Relaxed structures: GeCSi6

Films of GeCSi6 with (010) faces were cut to different thicknesses. Each has the bulk's composition, and bare surfaces. Indices refer to the conventional cell of the ordered crystal (Cm). The in-plane lattice was held at the bulk's, and all atoms relaxed.

The (010) surface of GeCSi6 (Cm), 3.7 Å film, relaxed in r2SCAN (VASP):
16
Lattice="6.4177 0.0035 0 -2.1555 12.024 0 0 0 14.8253" pbc="T T F"
Si 4.47 6.563 5.876
Si 0.236 3.273 6.242
Si 2.256 9.707 6.182
Si -0.117 5.491 6.903
Si 4.117 8.576 7.01
Ge 2.886 5.647 7.292
C 2.275 0.526 7.364
Si 2.004 2.314 7.435
Si 0.926 8.326 7.39
C 1.197 6.538 7.462
Ge 1.808 11.659 7.533
Si 5.195 2.564 7.815
Si -1.195 11.503 7.922
Si 3.333 3.695 8.644
Si -0.842 9.285 8.583
Si 5.548 0.551 8.95

The (010) surface of GeCSi6 (Cm), 3.7 Å film, relaxed in PBEsol (GPAW):
16
Lattice="6.4147 -0.0001 0 -2.1614 12.0331 0 0 0 14.8253" pbc="T T F"
Si 4.473 6.588 5.871
Si 0.254 3.289 6.179
Si 2.266 9.704 6.177
Si -0.144 5.479 6.94
Si 4.114 8.575 7.068
C 2.262 0.521 7.331
Ge 2.875 5.642 7.287
Si 1.994 2.318 7.42
Si 0.913 8.334 7.405
C 1.181 6.538 7.494
Ge 1.794 11.658 7.539
Si 5.195 2.559 7.758
Si -1.225 11.496 7.886
Si 3.347 3.687 8.648
Si -0.827 9.305 8.647
Si 5.553 0.571 8.954

The (010) surface of GeCSi6 (Cm), 5.5 Å film, relaxed in r2SCAN (VASP):
24
Lattice="6.4177 0.0035 0 -2.1555 12.024 0 0 0 16.6506" pbc="T T F"
Si 0.094 3.403 6.06
Si 1.762 9.248 6.078
C 2.196 0.531 6.752
Si 2.025 2.304 6.773
Ge 1.671 11.553 6.816
Si 4.484 6.636 7.046
Si 3.859 8.858 7.004
Si 0.085 5.524 7.077
Si 5.52 0.443 8.325
Si 5.823 2.838 8.325
Si 3.478 3.252 8.325
Ge 2.936 5.486 8.325
C 1.218 6.397 8.325
Si 1.323 8.337 8.325
Si -0.787 9.57 8.325
Si -0.714 11.893 8.325
Si 0.085 5.524 9.573
Si 4.484 6.636 9.604
Si 3.859 8.858 9.647
Ge 1.671 11.553 9.835
C 2.196 0.531 9.899
Si 2.025 2.304 9.878
Si 0.094 3.403 10.591
Si 1.762 9.248 10.572

The (010) surface of GeCSi6 (Cm), 5.5 Å film, relaxed in PBEsol (GPAW):
24
Lattice="6.4147 -0.0001 0 -2.1614 12.0331 0 0 0 16.6506" pbc="T T F"
Si 0.07 3.41 6.045
Si 1.66 9.224 6.062
C 2.161 0.539 6.746
Si 1.999 2.323 6.8
Ge 1.619 11.526 6.832
Si 3.787 8.93 7.018
Si 0.115 5.534 7.076
Si 4.549 6.728 7.072
Si 5.508 0.383 8.325
Si 5.882 2.777 8.325
Si 3.536 3.224 8.325
Ge 3.013 5.481 8.325
C 1.277 6.379 8.325
Si 1.384 8.303 8.325
Si -0.754 9.535 8.325
Si -0.728 11.887 8.325
Si 0.115 5.534 9.575
Si 4.549 6.728 9.579
Si 3.787 8.93 9.633
Ge 1.619 11.526 9.819
C 2.161 0.539 9.904
Si 1.999 2.323 9.85
Si 0.07 3.41 10.606
Si 1.66 9.224 10.588

The (010) surface of GeCSi6 (Cm), 7.3 Å film, relaxed in r2SCAN (VASP):
32
Lattice="6.4177 0.0035 0 -2.1555 12.024 0 0 0 18.4759" pbc="T T F"
Si 0.134 3.474 6.009
Si 1.876 9.239 6.17
Si 4.275 6.274 6.38
C 2.262 0.539 6.89
Si 2.003 2.317 6.852
Si 3.96 8.533 6.885
Ge 1.755 11.589 6.856
Si 0.018 5.529 7.138
Si 5.544 2.945 8.103
Si 5.515 0.596 8.211
Si 1.131 8.308 8.261
Si -0.91 9.492 8.316
Si -0.812 11.845 8.301
Si 3.286 3.393 8.38
Ge 2.997 5.754 8.423
C 1.063 6.393 8.449
C 2.141 0.381 10.026
Si 2.209 9.405 10.096
Ge 1.919 11.766 10.053
Si 2.209 2.296 10.215
Si 0.167 3.48 10.16
Si 0.265 5.833 10.175
Si 4.438 6.608 10.265
Si 4.466 8.957 10.373
Si -1.059 11.54 11.338
Si 5.038 2.521 11.591
Ge 2.832 5.577 11.62
C 1.184 6.551 11.585
Si 0.925 8.329 11.623
Si 5.353 0.262 12.096
Si 2.954 3.227 12.306
Si -0.944 9.485 12.467

The (010) surface of GeCSi6 (Cm), 7.3 Å film, relaxed in PBEsol (GPAW):
32
Lattice="6.4147 -0.0001 0 -2.1614 12.0331 0 0 0 18.4759" pbc="T T F"
Si 0.144 3.515 5.931
Si 1.86 9.222 6.162
Si 4.249 6.224 6.41
Si 1.983 2.342 6.841
C 2.255 0.554 6.856
Ge 1.741 11.585 6.864
Si 3.924 8.491 6.958
Si 0.003 5.511 7.176
Si 5.579 2.998 8.054
Si 5.524 0.633 8.183
Si 1.144 8.293 8.276
Si -0.898 9.502 8.335
Si -0.818 11.864 8.279
Si 3.3 3.388 8.384
Ge 2.982 5.757 8.487
C 1.054 6.386 8.483
C 2.135 0.369 9.993
Ge 1.901 11.774 9.989
Si 0.183 3.485 10.141
Si 2.219 9.404 10.092
Si 2.225 2.276 10.2
Si 0.263 5.847 10.197
Si 4.443 6.65 10.293
Si 4.499 9.015 10.422
Si -1.078 11.527 11.3
Si 5.005 2.475 11.518
Ge 2.822 5.568 11.612
C 1.175 6.571 11.62
Si 0.902 8.358 11.635
Si 5.33 0.207 12.066
Si 2.941 3.205 12.314
Si -0.937 9.531 12.545

The (010) surface of GeCSi6 (Cm), 9.1 Å film, relaxed in r2SCAN (VASP):
40
Lattice="6.4177 0.0035 0 -2.1555 12.024 0 0 0 20.3012" pbc="T T F"
Si 0.148 3.45 6.046
Si 1.834 9.235 6.138
Si 4.32 6.308 6.25
Si 3.946 8.542 6.793
Si 1.981 2.255 6.895
Ge 1.69 11.527 6.946
C 2.208 0.481 7.003
Si -0.008 5.532 7.155
Si 5.571 2.925 8.15
Si 1.083 8.35 8.233
Si 5.492 0.566 8.287
Si 3.313 3.415 8.308
Ge 3.024 5.773 8.281
Si -0.97 9.488 8.262
C 1.074 6.426 8.453
Si -0.839 11.828 8.465
C 2.127 0.407 10.151
Si 2.26 2.331 10.151
Si 0.233 3.496 10.151
Si 0.305 5.845 10.151
Si 4.353 6.453 10.151
Si 4.288 8.756 10.151
Si 2.043 9.312 10.151
Ge 1.902 11.75 10.151
C 1.074 6.426 11.848
Si -0.839 11.828 11.836
Si 5.492 0.566 12.014
Si 3.313 3.415 11.993
Ge 3.024 5.773 12.02
Si -0.97 9.488 12.039
Si 1.083 8.35 12.069
Si 5.571 2.925 12.151
Si -0.008 5.532 13.146
C 2.208 0.481 13.298
Si 1.981 2.255 13.407
Ge 1.69 11.527 13.356
Si 3.946 8.542 13.508
Si 4.32 6.308 14.051
Si 1.834 9.235 14.163
Si 0.148 3.45 14.256

The (010) surface of GeCSi6 (Cm), 9.1 Å film, relaxed in PBEsol (GPAW):
40
Lattice="6.4147 -0.0001 0 -2.1614 12.0331 0 0 0 20.3012" pbc="T T F"
Si 0.145 3.483 6.013
Si 1.812 9.224 6.111
Si 4.315 6.28 6.236
Si 3.918 8.519 6.822
Si 1.95 2.267 6.912
C 2.192 0.483 6.994
Ge 1.669 11.509 6.979
Si -0.032 5.526 7.2
Si 5.589 2.953 8.134
Si 1.099 8.352 8.226
Si 5.487 0.583 8.293
Si 3.311 3.42 8.323
Ge 3.02 5.789 8.282
Si -0.96 9.494 8.253
C 1.082 6.435 8.462
Si -0.848 11.838 8.472
C 2.124 0.394 10.151
Si 2.264 2.312 10.151
Si 0.253 3.507 10.151
Si 0.325 5.857 10.151
Si 4.374 6.446 10.151
Si 4.299 8.758 10.151
Si 2.043 9.318 10.151
Ge 1.887 11.756 10.151
C 1.082 6.435 11.839
Si -0.848 11.838 11.829
Si 5.487 0.583 12.008
Si 3.311 3.42 11.978
Ge 3.02 5.789 12.02
Si -0.96 9.494 12.048
Si 1.099 8.352 12.075
Si 5.589 2.953 12.167
Si -0.032 5.526 13.101
C 2.192 0.483 13.308
Ge 1.669 11.509 13.322
Si 1.95 2.267 13.39
Si 3.918 8.519 13.479
Si 4.315 6.28 14.065
Si 1.812 9.224 14.191
Si 0.145 3.483 14.288
